Relaxed structures: H4PbNCl3

Shear strain was applied to H4PbNCl3 between [1-100] and [0001]. The strain is the decrease of the right angle between them, in hundredths of a radian. Indices refer to the conventional cell of the ordered crystal (R3). Only the atoms relaxed in the strained cells.

H4PbNCl3 (R3), +1.12% shear strain between [1-100] and [0001], relaxed in r2SCAN:
9
Lattice="2.1938 3.5992 -3.765 -4.3273 3.5627 0 2.1938 3.5992 3.765" pbc="T T T"
H -2.118 6.82 -2.79
Cl 1.675 6.305 -1.647
Cl -2.219 6.274 -0.603
H 3.537 6.841 -0.479
H -0.02 1.011 -0.006
Pb 0.035 4.673 0.01
N 0.058 10.749 -0.003
Cl 0.657 6.297 2.253
H -1.291 6.83 3.263

H4PbNCl3 (R3), +1.12% shear strain between [1-100] and [0001], relaxed in PBEsol:
9
Lattice="2.169 3.5646 -3.7223 -4.2783 3.5285 0 2.169 3.5646 3.7223" pbc="T T T"
H -2.111 6.742 -2.732
Cl 1.69 6.255 -1.627
Cl -2.209 6.225 -0.624
H 3.48 6.762 -0.501
H -0.02 1.016 -0.008
Pb 0.034 4.627 0.012
N 0.056 10.638 -0.004
Cl 0.635 6.249 2.258
H -1.246 6.749 3.226

H4PbNCl3 (R3), +1.12% shear strain between [1-100] and [0001], relaxed in r2SCAN+SOC:
9
Lattice="2.1904 3.6049 -3.759 -4.3205 3.5684 0 2.1904 3.6049 3.759" pbc="T T T"
H -2.11 6.835 -2.784
Cl 1.663 6.305 -1.637
Cl -2.205 6.276 -0.596
H 3.529 6.847 -0.475
H -0.027 1.012 -0.009
Pb 0.037 4.704 0.011
N 0.057 10.767 -0.003
Cl 0.656 6.298 2.24
H -1.289 6.844 3.254

H4PbNCl3 (R3), +2.25% shear strain between [1-100] and [0001], relaxed in r2SCAN:
9
Lattice="2.2142 3.6114 -3.765 -4.307 3.5382 0 2.2142 3.6114 3.765" pbc="T T T"
H -2.074 6.819 -2.791
Cl 1.707 6.318 -1.637
Cl -2.183 6.257 -0.612
H 3.582 6.842 -0.478
H -0.048 1.01 -0.024
Pb 0.07 4.673 0.023
N 0.116 10.749 -0.007
Cl 0.706 6.302 2.262
H -1.246 6.83 3.263

H4PbNCl3 (R3), +2.25% shear strain between [1-100] and [0001], relaxed in PBEsol:
9
Lattice="2.1891 3.5767 -3.7223 -4.2582 3.5042 0 2.1891 3.5767 3.7223" pbc="T T T"
H -2.068 6.74 -2.734
Cl 1.721 6.265 -1.616
Cl -2.165 6.211 -0.632
H 3.523 6.76 -0.502
H -0.055 1.016 -0.027
Pb 0.071 4.627 0.027
N 0.111 10.638 -0.01
Cl 0.687 6.253 2.27
H -1.203 6.753 3.225

H4PbNCl3 (R3), +2.25% shear strain between [1-100] and [0001], relaxed in r2SCAN+SOC:
9
Lattice="2.2106 3.6171 -3.759 -4.3002 3.5438 0 2.2106 3.6171 3.759" pbc="T T T"
H -2.066 6.831 -2.785
Cl 1.694 6.317 -1.627
Cl -2.171 6.258 -0.605
H 3.574 6.853 -0.475
H -0.05 1.011 -0.023
Pb 0.073 4.706 0.022
N 0.115 10.767 -0.007
Cl 0.704 6.302 2.246
H -1.245 6.843 3.254

H4PbNCl3 (R3), +3.38% shear strain between [1-100] and [0001], relaxed in r2SCAN:
9
Lattice="2.2345 3.6237 -3.765 -4.2867 3.5137 0 2.2345 3.6237 3.765" pbc="T T T"
H -2.032 6.811 -2.793
Cl 1.741 6.33 -1.628
Cl -2.146 6.238 -0.62
H 3.625 6.851 -0.48
H -0.069 1.009 -0.032
Pb 0.105 4.675 0.034
N 4.46 7.235 -0.01
Cl 0.75 6.307 2.266
H -1.203 6.829 3.262

H4PbNCl3 (R3), +3.38% shear strain between [1-100] and [0001], relaxed in PBEsol:
9
Lattice="2.2091 3.5889 -3.7223 -4.2382 3.4799 0 2.2091 3.5889 3.7223" pbc="T T T"
H -2.026 6.739 -2.736
Cl 1.754 6.276 -1.604
Cl -2.124 6.196 -0.639
H 3.565 6.763 -0.502
H -0.083 1.014 -0.046
Pb 0.106 4.627 0.042
N 4.405 7.158 -0.015
Cl 0.736 6.258 2.279
H -1.161 6.752 3.223

H4PbNCl3 (R3), +3.38% shear strain between [1-100] and [0001], relaxed in r2SCAN+SOC:
9
Lattice="2.2309 3.6294 -3.759 -4.2799 3.5192 0 2.2309 3.6294 3.759" pbc="T T T"
H -2.024 6.823 -2.787
Cl 1.728 6.33 -1.618
Cl -2.135 6.239 -0.613
H 3.616 6.862 -0.475
H -0.07 1.01 -0.032
Pb 0.11 4.708 0.033
N 4.453 7.248 -0.01
Cl 0.747 6.307 2.249
H -1.203 6.841 3.253
